Crystal record: Hg3B2Ge3C2 (P-6m2)

The starting structure is that of Al3BC (P6_3/mmc), with Al replaced by equal parts of Hg and Ge in one ordered arrangement.

Structure relaxed by PBE in the program GPAW.

Computing times, on virtual CPUs of a shared server
Method | k-points | One run
PBE (GPAW) | 10×10×2 | 2.1 min on 2 CPUs
r2SCAN+rVV10 (VASP) | 10×10×2 | not given
One run is the wall time to compute the 10-atom cell from scratch, at fixed geometry with those k-points, plus any analysis of its bands, orbitals and charges, which differs between methods.

A machine-learned potential finds that this structure, once disturbed, distorts and gains at least 327 meV per atom. The density of states is a broadened average over interpolated bands, and can be 20% or more from the value at the Fermi level itself. The formation energy's elemental references include diamond-cubic C.

The crystal is hexagonal, P-6m2 (No. 187), with a = 3.589 Å, c = 16.004 Å. Its sites are B 2g (0, 0, 0.1683); C 1c (1/3, 2/3, 0), 1f (2/3, 1/3, 1/2); Ge 2h (1/3, 2/3, 0.1530), 1b (0, 0, 1/2); Hg 2i (2/3, 1/3, 0.3166), 1a (0, 0, 0).

Property | PBE
Formation energy (eV/atom) | 1.009
Volume per atom (Å³) | 17.85
Density of states at E_F (states/eV per atom) | 0.31

It has no band gap in PBE. With 14×14×3 k-points in place of 10×10×2, PBE gives a density of states at E_F of 0.27 states/eV per atom. The machine-learned potential PET-OMat-S has no result, as it relaxes the parent to another structure.

In PBE it is unstable against its elements.